Ni4AuIn3 (P4/mmm)

This crystal was derived from Ni4AuGa3 (P4/mmm) by replacing Ga by In.

Structure relaxed by r2SCAN in our DFT code. Also run on that structure: the hybrid HSE06 (our DFT code) and the hybrid HSE12s+SOC (our DFT code). Relaxed separately: PBEsol (our DFT code).

Computing times, on virtual CPUs of a shared AMD EPYC server
Method | k-points | One run
r2SCAN (our DFT code) | 9×9×6 | 56 s on 1 CPU
r2SCAN (VASP) | 9×9×6 | not given
PBEsol (our DFT code) | 9×9×6 | 32 s on 1 CPU
OFR2 (VASP) | 9×9×6 | not given
r2SCAN+rVV10 (our DFT code) | 9×9×6 | 31 s on 1 CPU
HSE06 (our DFT code) | 7×7×5 | 45 s on 6 CPUs
HSE12s+SOC (our DFT code) | 7×7×5 | 1.7 min on 16 CPUs
PBEsol+DMFT (w2dynamics) | 10×10×6 | not given
One run is the wall time to compute the 8-atom cell from scratch, at fixed geometry with those k-points, plus any analysis of its bands, orbitals and charges, which differs between methods. DMFT's k-points and times are for primitive cells, which can have fewer atoms, and one run covers its bands and all the iterations of its loop.

The properties listed below are for a state with no moment on Ni. HSE06 tends to make a metal's bands too wide and its moments too large, so a GGA is often nearer to measurement. HSE12s+SOC tends to make a metal's bands too wide and its moments too large, so a GGA is often nearer to measurement. HSE12s is a refit of the screened hybrid HSE06, with more exact exchange of half the range. The density of states is a broadened average over interpolated bands, and can be 20% or more from the value at the Fermi level itself.

{"space_group": "P4/mmm (No. 123)", "abc_angstrom": [4.332, 4.332, 6.269], "angles": [90, 90, 90], "sites": [["Ni", "4i", 0, 0.5, 0.2525], ["In", "1b", 0, 0, 0.5], ["In", "1c", 0.5, 0.5, 0], ["In", "1d", 0.5, 0.5, 0.5], ["Au", "1a", 0, 0, 0]]}

Property | Method and value
Formation energy (eV/atom) | r2SCAN gives −0.092, PBEsol gives −0.119
Volume per atom (Å³) | r2SCAN gives 14.70, PBEsol gives 14.50
Bulk modulus (GPa) | PBEsol gives 153
Density of states at E_F (states/eV per atom) | r2SCAN gives 0.51, HSE06 gives 0.35, PBEsol gives 0.53, HSE12s+SOC gives 0.33
Highest phonon at Γ (cm⁻¹) | PBEsol gives 215

It has no band gap in r2SCAN, and the states at the Fermi level are mainly Ni d. It has none in HSE06 or HSE12s+SOC either. Dynamical mean-field theory (PBEsol+DMFT in w2dynamics; U = 8.5 eV and J = 0.93 eV on Ni d) describes the paramagnet at 600 K. Such results depend on U and J. The paramagnet is a Fermi liquid. It has a mass enhancement of 1.3 and no large unscreened d moment.

At 0 K, the machine-learned potential SevenNet-l3i5 finds it unstable, with imaginary vibration in a supercell of 64 atoms (down to 39i cm⁻¹).